Monoclinic Cu2V2O7 from first principles

The starting structure is that of Cd2As2O7 (C2/m), with Cd replaced by Cu and As replaced by V.

PBE: plane-wave DFT (VASP), gave the structure
PBE+U: local-orbital DFT (SIESTA; U = 5 eV on Cu 3d, U = 2.5 eV on V 3d), at the PBE geometry
PET-OMat-S: machine-learned potential, relaxed for itself

Computing times, on virtual CPUs of a shared server
Method | k-points | One run
PBE (VASP) | 5×5×6 | not given
PBE+U (SIESTA) | 5×5×6 | 70 s on 4 CPUs
PET-OMat-S | n/a | under 1 s on 1 CPU
One run is the wall time to compute the 11-atom cell from scratch, at fixed geometry with those k-points, plus any analysis of its bands, orbitals and charges, which differs between methods.

A machine-learned potential finds that this structure, once disturbed, distorts and gains at least 8 meV per atom. Bulk Cu2V2O7 was computed with one antiparallel order, which can lower its symmetry. At its relaxed geometry under PBE, the parallel order ends about 60 meV per magnetic atom higher, and no other order was tried.

The crystal is monoclinic (C2/m). Its primitive cell in POSCAR format:
Cu2V2O7
1.0
4.3486 -4.1625 -0.0007
4.3486 4.1625 -0.0007
-2.6063 0 4.7467
O V Cu
7 2 2
Direct
0.6701 0.0003 0.2642
0.9997 0.3299 0.7358
0.3299 0.9997 0.7358
0.0003 0.6701 0.2642
0 0 0
0.6217 0.6217 0.7494
0.3783 0.3783 0.2506
0.1777 0.1777 0.9251
0.8223 0.8223 0.0749
0.6802 0.3198 0.5
0.3198 0.6802 0.5

At 0 K, PET-OMat-S finds it unstable, with imaginary vibration in a supercell of 22 atoms (down to 39i cm⁻¹).

Band gap (eV): PBE gives 0.59, PBE+U gives 1.85
Formation energy (eV/atom): PBE gives −1.714
Volume per atom (Å³): PBE gives 15.62, PET-OMat-S gives 14.97
Bulk modulus (GPa): PET-OMat-S gives 32

In PBE the gap is indirect; the valence edge is mainly Cu d and O p; the conduction edge is mainly Cu d and V d.

A sample of this composition has been made, with a cell that fits Fdd2 (Tena and García-Granda, 2015).